Relaxed structures: AuAg3

Films of AuAg3 with (0001) faces were cut to different thicknesses. Each has the bulk's composition, and bare surfaces. The in-plane lattice was held at the bulk's, and all atoms relaxed.

AuAg3 (P63/mmc), relaxed in PBE (VASP):
{"group": "P6_3/mmc", "cell": {"a": 5.858, "c": 4.814}, "sites": [["Ag", "6h", 0.1666, 0.3333, 0.25], ["Au", "2d", "1/3", "2/3", 0.75]]}

The (0001) surface of AuAg3 (P63/mmc), 4.8 Å film, relaxed in PBE (VASP):
8
Lattice="5.8576 0 0 -2.9288 5.0729 0 0 0 15.407" pbc="T T F"
Ag 0 1.69 6.485
Au 2.929 1.691 6.475
Ag -1.465 4.228 6.485
Ag 1.465 4.228 6.485
Ag 1.464 0.845 8.922
Ag 4.394 0.845 8.922
Au 0 3.382 8.932
Ag 2.929 3.383 8.922

The (0001) surface of AuAg3 (P63/mmc), 7.2 Å film, relaxed in PBE (VASP):
12
Lattice="5.8576 0 0 -2.9288 5.0729 0 0 0 17.8139" pbc="T T F"
Ag 0 1.689 6.513
Au 2.929 1.691 6.531
Ag -1.466 4.228 6.513
Ag 1.466 4.228 6.513
Ag 1.456 0.84 8.907
Ag 4.402 0.84 8.907
Au 0 3.382 8.907
Ag 2.929 3.392 8.907
Ag 0 1.689 11.301
Au 2.929 1.691 11.282
Ag -1.466 4.228 11.301
Ag 1.466 4.228 11.301

The (0001) surface of AuAg3 (P63/mmc), 9.6 Å film, relaxed in PBE (VASP):
16
Lattice="5.8576 0 0 -2.9288 5.0729 0 0 0 20.2209" pbc="T T F"
Ag 0 1.687 6.523
Au 2.929 1.691 6.528
Ag -1.468 4.229 6.523
Ag 1.468 4.229 6.523
Ag 1.46 0.843 8.919
Ag 4.397 0.843 8.919
Au 0 3.382 8.931
Ag 2.929 3.387 8.919
Ag 0 1.686 11.302
Au 2.929 1.691 11.29
Ag -1.469 4.23 11.302
Ag 1.469 4.23 11.302
Ag 1.461 0.844 13.697
Ag 4.396 0.844 13.697
Au 0 3.382 13.693
Ag 2.929 3.386 13.697
